Crystal record: MgHg3Se2Te2 (Cmmm)

MgHg3Se2Te2 was derived from MgCd3Se2Te2 (Cmmm; itself made from CdTe by substitution) by replacing Cd by Hg.

Method
r2SCAN: meta-GGA DFT (VASP), gave the structure
PBEsol: plane-wave DFT (VASP), relaxed for itself
MACE-MPA-0: machine-learned potential, relaxed for itself
LDA: plane-wave DFT (GPAW), relaxed for itself

Computing times, on virtual CPUs of a shared Intel Xeon server
Method | k-points | One run
r2SCAN (VASP) | 6×6×9 | not given
PBEsol (VASP) | 6×6×9 | not given
LDA (GPAW) | 6×6×9 | 2 min on 6 CPUs
MACE-MPA-0 | n/a | under 1 s on 1 CPU
One run is the wall time to compute the 8-atom cell from scratch, at fixed geometry with those k-points, plus any analysis of its bands, orbitals and charges, which differs between methods.

A machine-learned potential finds that this structure, once disturbed, distorts and gains at least 119 meV per atom. Optical values are for the mean permittivity over polarisations, from direct transitions, broadened by 0.1 eV or more, and lack excitons, local fields and phonons. They have a k-mesh of their own (10×10×14), which can leave them a few per cent off. Free electrons have Gaussian fillings of 0.2 eV here, and an assumed damping of 0.1 eV. In tests on known metals, the reflectance of orange or red light was typically 5 points off, but up to 30 in coloured ones such as copper and gold. In tests on known crystals, the index and extinction at 193 nm were typically 0.1 off, and at times 0.6. The density of states is a broadened average over interpolated bands, and can be 20% or more from the value at the Fermi level itself.

Properties
Property | Method and value
Formation energy (eV/atom) | r2SCAN gives −0.287, PBEsol gives −0.248, MACE-MPA-0 gives −0.250, LDA gives −0.283
Volume per atom (Å³) | r2SCAN gives 25.86, PBEsol gives 24.92, MACE-MPA-0 gives 27.01, LDA gives 24.08
Reflectance at 589 nm (%) | r2SCAN gives 46.3, PBEsol gives 49.3
Refractive index at 589 nm | r2SCAN gives 4.20, PBEsol gives 4.29
Extinction coefficient at 193 nm | r2SCAN gives 1.66, PBEsol gives 1.62
Density of states at E_F (states/eV per atom) | r2SCAN gives 0.38, PBEsol gives 0.41, LDA gives 0.39
Highest phonon at Γ (cm⁻¹) | PBEsol gives 218, MACE-MPA-0 gives 224

It has no band gap in r2SCAN, and the states at the Fermi level are mainly Se p and Te p.

Stability
At 0 K, PBEsol finds it unstable, with imaginary vibration at the zone centre (down to 69i cm⁻¹).

Structure
Orthorhombic, Cmmm (No. 65), with a = 8.380 Å, b = 11.733 Å, c = 4.208 Å
Mg 2d (0, 0, 1/2)
Se 4j (0, 0.2294, 1/2)
Hg 4e (1/4, 1/4, 0), 2c (0, 1/2, 1/2)
Te 4g (0.253, 0, 0)